Relaxed structures: Hf3ZrO8

In Hf3ZrO8, every Zr atom was replaced by Ti or Sn. Each began in the structure of Hf3ZrO8, and the atoms and the lattice relaxed within its symmetry.

Hf3TiO8 (Cmmm), unstable to distortion according to a learned potential, relaxed in PBE (Quantum ESPRESSO):
{"group": "Cmmm", "cell": {"a": 7.087, "b": 10.046, "c": 3.56}, "sites": [["Hf", "2d", 0, 0, 0.5], ["Hf", "4e", 0.25, 0.25, 0], ["O", "4i", 0, 0.1258, 0], ["O", "4i", 0, 0.3798, 0], ["O", "8q", 0.2437, 0.3766, 0.5], ["Ti", "2c", 0, 0.5, 0.5]]}

Hf3SnO8 (Cmmm), unstable to distortion according to a learned potential, relaxed in PBE (Quantum ESPRESSO):
{"group": "Cmmm", "cell": {"a": 7.257, "b": 10.194, "c": 3.58}, "sites": [["Hf", "2d", 0, 0, 0.5], ["Hf", "4e", 0.25, 0.25, 0], ["O", "4i", 0, 0.1259, 0], ["O", "4i", 0, 0.3744, 0], ["O", "8q", 0.2492, 0.1251, 0.5], ["Sn", "2c", 0, 0.5, 0.5]]}

Hf3TiO8 (Cmmm), held on the lattice of Hf3ZrO8, relaxed in PBE (Quantum ESPRESSO):
{"group": "Cmmm", "cell": {"a": 7.199, "b": 10.182, "c": 3.6}, "sites": [["Hf", "2d", 0, 0, 0.5], ["Hf", "4e", 0.25, 0.25, 0], ["O", "4i", 0, 0.1259, 0], ["O", "4i", 0, 0.3793, 0], ["O", "8q", 0.2444, 0.3766, 0.5], ["Ti", "2c", 0, 0.5, 0.5]]}
